Relaxed structures: BiFeO3

In BiFeO3, one Fe atom in 8 was replaced by Cu, Ag or In. All runs used one cell of 40 atoms, in which the atoms and the lattice relaxed.

Cu substituting for Fe in BiFeO3 (R3c), 1 in 8, spin-polarized, relaxed in HSE06:
{"group": "R3", "cell": {"a": 11.126, "c": 13.917}, "sites": [["Bi", "3a", 0, 0, 0.498], ["Bi", "3a", 0, 0, 0.9988], ["Bi", "9b", 0.0028, 0.5025, 0.4976], ["Bi", "9b", 0.1672, 0.3347, 0.3318], ["Cu", "3a", 0, 0, 0.7856], ["Fe", "3a", 0, 0, 0.2785], ["Fe", "9b", 0.0006, 0.4997, 0.7791], ["Fe", "9b", 0.0009, 0.5004, 0.2793], ["O", "9b", 0.0558, 0.8812, 0.7156], ["O", "9b", 0.0564, 0.6756, 0.2161], ["O", "9b", 0.057, 0.1762, 0.2155], ["O", "9b", 0.0581, 0.3818, 0.7145], ["O", "9b", 0.1183, 0.4432, 0.2151], ["O", "9b", 0.1194, 0.6766, 0.7155], ["O", "9b", 0.1575, 0.0501, 0.8812], ["O", "9b", 0.1578, 0.1109, 0.3828]]}

Cu substituting for Fe in BiFeO3 (R3c), 1 in 8, spin-polarized, relaxed in PBEsol:
{"group": "R3", "cell": {"a": 11.054, "c": 13.601}, "sites": [["Bi", "3a", 0, 0, 0.0024], ["Bi", "3a", 0, 0, 0.5068], ["Bi", "9b", 0.0041, 0.5012, 0.504], ["Bi", "9b", 0.1662, 0.3356, 0.3396], ["Cu", "3a", 0, 0, 0.7791], ["Fe", "3a", 0, 0, 0.2788], ["Fe", "9b", 0.0011, 0.5023, 0.279], ["Fe", "9b", 0.0011, 0.5009, 0.7787], ["O", "9b", 0.0478, 0.1748, 0.2156], ["O", "9b", 0.0495, 0.6781, 0.2158], ["O", "9b", 0.0538, 0.3809, 0.7119], ["O", "9b", 0.0568, 0.8754, 0.7075], ["O", "9b", 0.1212, 0.4477, 0.2125], ["O", "9b", 0.127, 0.6766, 0.7164], ["O", "9b", 0.158, 0.1187, 0.383], ["O", "9b", 0.1661, 0.0577, 0.8781]]}

Cu substituting for Fe in BiFeO3 (R3c), 1 in 8, spin-polarized, relaxed in r2SCAN:
{"group": "R3", "cell": {"a": 11.122, "c": 13.811}, "sites": [["Bi", "3a", 0, 0, 0.0009], ["Bi", "3a", 0, 0, 0.5019], ["Bi", "9b", 0.0032, 0.5022, 0.5005], ["Bi", "9b", 0.1669, 0.3353, 0.3353], ["Cu", "3a", 0, 0, 0.7837], ["Fe", "3a", 0, 0, 0.2787], ["Fe", "9b", 0.0006, 0.4999, 0.779], ["Fe", "9b", 0.001, 0.501, 0.2794], ["O", "9b", 0.0528, 0.1757, 0.2155], ["O", "9b", 0.0533, 0.6766, 0.2161], ["O", "9b", 0.0563, 0.3817, 0.7129], ["O", "9b", 0.0568, 0.8799, 0.7121], ["O", "9b", 0.1195, 0.4453, 0.2135], ["O", "9b", 0.1227, 0.6768, 0.7161], ["O", "9b", 0.1578, 0.1149, 0.3828], ["O", "9b", 0.1605, 0.0538, 0.8797]]}

Cu substituting for Fe in BiFeO3 (R3c), 1 in 8, spin-polarized, relaxed in r2SCAN+rVV10:
{"group": "R3", "cell": {"a": 11.085, "c": 13.686}, "sites": [["Bi", "3a", 0, 0, 0.0027], ["Bi", "3a", 0, 0, 0.5043], ["Bi", "9b", 0.0033, 0.5018, 0.5025], ["Bi", "9b", 0.1668, 0.3356, 0.3374], ["Cu", "3a", 0, 0, 0.7833], ["Fe", "3a", 0, 0, 0.2789], ["Fe", "9b", 0.0005, 0.5001, 0.779], ["Fe", "9b", 0.0009, 0.5011, 0.2792], ["O", "9b", 0.0514, 0.1757, 0.2151], ["O", "9b", 0.0525, 0.6772, 0.2158], ["O", "9b", 0.0557, 0.3815, 0.7119], ["O", "9b", 0.0566, 0.8799, 0.7113], ["O", "9b", 0.1201, 0.4461, 0.2125], ["O", "9b", 0.1236, 0.6772, 0.7157], ["O", "9b", 0.1575, 0.1163, 0.3823], ["O", "9b", 0.1607, 0.0538, 0.8788]]}

Cu substituting for Fe in BiFeO3 (R3c), 1 in 8, spin-polarized, relaxed in HSEsol:
{"group": "R3", "cell": {"a": 11.02, "c": 13.694}, "sites": [["Bi", "3a", 0, 0, 0.001], ["Bi", "3a", 0, 0, 0.5012], ["Bi", "9b", 0.0031, 0.5022, 0.5001], ["Bi", "9b", 0.1668, 0.3352, 0.3346], ["Cu", "3a", 0, 0, 0.785], ["Fe", "3a", 0, 0, 0.279], ["Fe", "9b", 0.0005, 0.4999, 0.7792], ["Fe", "9b", 0.0008, 0.5007, 0.2793], ["O", "9b", 0.0548, 0.1764, 0.2153], ["O", "9b", 0.0552, 0.6766, 0.2157], ["O", "9b", 0.0568, 0.882, 0.7139], ["O", "9b", 0.0575, 0.3821, 0.713], ["O", "9b", 0.1189, 0.4441, 0.2136], ["O", "9b", 0.1208, 0.6773, 0.7155], ["O", "9b", 0.1573, 0.1132, 0.3824], ["O", "9b", 0.1578, 0.052, 0.8799]]}

Ag substituting for Fe in BiFeO3 (R3c), 1 in 8, spin-polarized, relaxed in HSE06:
{"group": "R3", "cell": {"a": 11.21, "c": 14.056}, "sites": [["Ag", "3a", 0, 0, 0.7841], ["Bi", "3a", 0, 0, 0.0004], ["Bi", "3a", 0, 0, 0.4953], ["Bi", "9b", 0.0002, 0.5015, 0.9959], ["Bi", "9b", 0.1661, 0.8278, 0.8297], ["Fe", "3a", 0, 0, 0.2785], ["Fe", "9b", 0.0019, 0.5006, 0.2793], ["Fe", "9b", 0.1644, 0.3336, 0.1117], ["O", "9b", 0.0548, 0.867, 0.7124], ["O", "9b", 0.0555, 0.6755, 0.2152], ["O", "9b", 0.0571, 0.3797, 0.717], ["O", "9b", 0.0574, 0.1748, 0.215], ["O", "9b", 0.1206, 0.4436, 0.2169], ["O", "9b", 0.1217, 0.6727, 0.7161], ["O", "9b", 0.158, 0.1081, 0.3824], ["O", "9b", 0.1618, 0.0455, 0.8868]]}

Ag substituting for Fe in BiFeO3 (R3c), 1 in 8, spin-polarized, relaxed in PBEsol:
{"group": "R3", "cell": {"a": 11.153, "c": 13.717}, "sites": [["Ag", "3a", 0, 0, 0.771], ["Bi", "3a", 0, 0, 0.505], ["Bi", "3a", 0, 0, 0.9998], ["Bi", "9b", 0.0016, 0.4992, 0.0045], ["Bi", "9b", 0.1672, 0.3356, 0.8366], ["Fe", "3a", 0, 0, 0.279], ["Fe", "9b", 0.0004, 0.5034, 0.2794], ["Fe", "9b", 0.0009, 0.5005, 0.7787], ["O", "9b", 0.048, 0.6781, 0.2142], ["O", "9b", 0.0485, 0.1737, 0.2155], ["O", "9b", 0.0516, 0.3779, 0.7149], ["O", "9b", 0.0548, 0.8564, 0.7055], ["O", "9b", 0.1238, 0.4496, 0.2162], ["O", "9b", 0.1312, 0.6733, 0.7162], ["O", "9b", 0.1587, 0.1161, 0.3829], ["O", "9b", 0.1743, 0.0545, 0.8816]]}

Ag substituting for Fe in BiFeO3 (R3c), 1 in 8, spin-polarized, relaxed in r2SCAN:
{"group": "R3", "cell": {"a": 11.208, "c": 13.95}, "sites": [["Ag", "3a", 0, 0, 0.7805], ["Bi", "3a", 0, 0, 0.0016], ["Bi", "3a", 0, 0, 0.4995], ["Bi", "9b", 0.0001, 0.4999, 0.9996], ["Bi", "9b", 0.1669, 0.8298, 0.8326], ["Fe", "3a", 0, 0, 0.2789], ["Fe", "9b", 0.0012, 0.5017, 0.2796], ["Fe", "9b", 0.1653, 0.3334, 0.1119], ["O", "9b", 0.0523, 0.677, 0.2149], ["O", "9b", 0.0525, 0.1741, 0.2153], ["O", "9b", 0.0549, 0.3793, 0.7155], ["O", "9b", 0.0559, 0.8642, 0.7084], ["O", "9b", 0.1215, 0.4459, 0.2158], ["O", "9b", 0.1259, 0.6731, 0.7168], ["O", "9b", 0.1581, 0.1123, 0.3826], ["O", "9b", 0.1672, 0.0517, 0.8848]]}

Ag substituting for Fe in BiFeO3 (R3c), 1 in 8, spin-polarized, relaxed in r2SCAN+rVV10:
{"group": "R3", "cell": {"a": 11.175, "c": 13.798}, "sites": [["Ag", "3a", 0, 0, 0.7794], ["Bi", "3a", 0, 0, 0.0033], ["Bi", "3a", 0, 0, 0.5021], ["Bi", "9b", 0.0003, 0.5002, 0.002], ["Bi", "9b", 0.1672, 0.8304, 0.8351], ["Fe", "3a", 0, 0, 0.279], ["Fe", "9b", 0, 0.4989, 0.7785], ["Fe", "9b", 0.0009, 0.5013, 0.2794], ["O", "9b", 0.0514, 0.6768, 0.2142], ["O", "9b", 0.0523, 0.1744, 0.2145], ["O", "9b", 0.054, 0.3783, 0.7149], ["O", "9b", 0.0552, 0.8634, 0.7084], ["O", "9b", 0.1228, 0.447, 0.2153], ["O", "9b", 0.1267, 0.6735, 0.7156], ["O", "9b", 0.158, 0.1132, 0.3819], ["O", "9b", 0.1674, 0.0498, 0.8835]]}

Ag substituting for Fe in BiFeO3 (R3c), 1 in 8, spin-polarized, relaxed in HSEsol:
{"group": "R3", "cell": {"a": 11.103, "c": 13.818}, "sites": [["Ag", "3a", 0, 0, 0.7833], ["Bi", "3a", 0, 0, 0.0029], ["Bi", "3a", 0, 0, 0.4983], ["Bi", "9b", 0.0002, 0.5014, 0.9986], ["Bi", "9b", 0.1663, 0.8284, 0.8325], ["Fe", "3a", 0, 0, 0.2787], ["Fe", "9b", 0.0013, 0.5004, 0.2795], ["Fe", "9b", 0.1648, 0.3335, 0.1118], ["O", "9b", 0.0546, 0.8667, 0.7116], ["O", "9b", 0.0547, 0.6757, 0.2141], ["O", "9b", 0.0562, 0.3789, 0.7162], ["O", "9b", 0.0569, 0.175, 0.2141], ["O", "9b", 0.1215, 0.4444, 0.2162], ["O", "9b", 0.1226, 0.6732, 0.7149], ["O", "9b", 0.1578, 0.1089, 0.3815], ["O", "9b", 0.1621, 0.0449, 0.8856]]}

In substituting for Fe in BiFeO3 (R3c), 1 in 8, spin-polarized, relaxed in HSE06:
{"group": "R3", "cell": {"a": 11.233, "c": 14.105}, "sites": [["Bi", "3a", 0, 0, 0.0004], ["Bi", "3a", 0, 0, 0.4935], ["Bi", "9b", 0.002, 0.5049, 0.9944], ["Bi", "9b", 0.166, 0.8249, 0.8295], ["Fe", "3a", 0, 0, 0.2779], ["Fe", "9b", 0.1634, 0.3336, 0.1113], ["Fe", "9b", 0.1642, 0.3334, 0.6123], ["In", "3a", 0, 0, 0.7796], ["O", "9b", 0.0537, 0.8659, 0.7152], ["O", "9b", 0.0559, 0.6734, 0.215], ["O", "9b", 0.057, 0.3785, 0.7185], ["O", "9b", 0.0608, 0.1747, 0.2145], ["O", "9b", 0.1198, 0.6709, 0.7157], ["O", "9b", 0.1213, 0.4429, 0.2181], ["O", "9b", 0.1581, 0.1054, 0.3818], ["O", "9b", 0.1583, 0.0402, 0.8878]]}

In substituting for Fe in BiFeO3 (R3c), 1 in 8, spin-polarized, relaxed in PBEsol:
{"group": "R3", "cell": {"a": 11.172, "c": 13.807}, "sites": [["Bi", "3a", 0, 0, 0.0083], ["Bi", "3a", 0, 0, 0.4993], ["Bi", "9b", 0.0037, 0.505, 0.0007], ["Bi", "9b", 0.1655, 0.8249, 0.8366], ["Fe", "3a", 0, 0, 0.2756], ["Fe", "9b", 0.1633, 0.3334, 0.1098], ["Fe", "9b", 0.1644, 0.3338, 0.6111], ["In", "3a", 0, 0, 0.779], ["O", "9b", 0.0475, 0.8592, 0.7144], ["O", "9b", 0.0505, 0.3723, 0.7174], ["O", "9b", 0.0513, 0.6721, 0.2127], ["O", "9b", 0.0563, 0.1741, 0.2116], ["O", "9b", 0.1238, 0.6704, 0.7131], ["O", "9b", 0.1266, 0.449, 0.2167], ["O", "9b", 0.1588, 0.0325, 0.887], ["O", "9b", 0.1594, 0.1102, 0.3792]]}

In substituting for Fe in BiFeO3 (R3c), 1 in 8, spin-polarized, relaxed in r2SCAN:
{"group": "R3", "cell": {"a": 11.235, "c": 13.989}, "sites": [["Bi", "3a", 0, 0, 0.0041], ["Bi", "3a", 0, 0, 0.4965], ["Bi", "9b", 0.0025, 0.5045, 0.9975], ["Bi", "9b", 0.1663, 0.8256, 0.8329], ["Fe", "3a", 0, 0, 0.2772], ["Fe", "9b", 0.1637, 0.3335, 0.1107], ["Fe", "9b", 0.1646, 0.3336, 0.6117], ["In", "3a", 0, 0, 0.7793], ["O", "9b", 0.0512, 0.8634, 0.7147], ["O", "9b", 0.054, 0.6731, 0.2139], ["O", "9b", 0.0544, 0.3762, 0.7178], ["O", "9b", 0.0587, 0.1744, 0.2133], ["O", "9b", 0.1217, 0.671, 0.7143], ["O", "9b", 0.1233, 0.4453, 0.2174], ["O", "9b", 0.1585, 0.1075, 0.3808], ["O", "9b", 0.1586, 0.0371, 0.887]]}

In substituting for Fe in BiFeO3 (R3c), 1 in 8, spin-polarized, relaxed in r2SCAN+rVV10:
{"group": "R3", "cell": {"a": 11.196, "c": 13.848}, "sites": [["Bi", "3a", 0, 0, 0.0063], ["Bi", "3a", 0, 0, 0.4986], ["Bi", "9b", 0.003, 0.5043, 0.9997], ["Bi", "9b", 0.1663, 0.826, 0.8352], ["Fe", "3a", 0, 0, 0.2771], ["Fe", "9b", 0.1641, 0.3334, 0.1107], ["Fe", "9b", 0.1651, 0.3338, 0.6118], ["In", "3a", 0, 0, 0.7789], ["O", "9b", 0.0498, 0.8619, 0.7145], ["O", "9b", 0.053, 0.3744, 0.7175], ["O", "9b", 0.0534, 0.673, 0.2126], ["O", "9b", 0.0584, 0.1746, 0.2123], ["O", "9b", 0.1225, 0.6712, 0.7129], ["O", "9b", 0.1245, 0.4464, 0.2172], ["O", "9b", 0.1584, 0.1077, 0.3799], ["O", "9b", 0.1585, 0.035, 0.8864]]}

In substituting for Fe in BiFeO3 (R3c), 1 in 8, spin-polarized, relaxed in HSEsol:
{"group": "R3", "cell": {"a": 11.13, "c": 13.865}, "sites": [["Bi", "3a", 0, 0, 0.003], ["Bi", "3a", 0, 0, 0.4962], ["Bi", "9b", 0.0026, 0.5051, 0.9971], ["Bi", "9b", 0.166, 0.8249, 0.8324], ["Fe", "3a", 0, 0, 0.2778], ["Fe", "9b", 0.1638, 0.3337, 0.1112], ["Fe", "9b", 0.1646, 0.3335, 0.6123], ["In", "3a", 0, 0, 0.7791], ["O", "9b", 0.0521, 0.864, 0.715], ["O", "9b", 0.0553, 0.6735, 0.2136], ["O", "9b", 0.0556, 0.3768, 0.7181], ["O", "9b", 0.0608, 0.1748, 0.2132], ["O", "9b", 0.1204, 0.6713, 0.714], ["O", "9b", 0.1229, 0.4443, 0.2178], ["O", "9b", 0.1579, 0.1056, 0.3806], ["O", "9b", 0.1582, 0.0377, 0.8872]]}
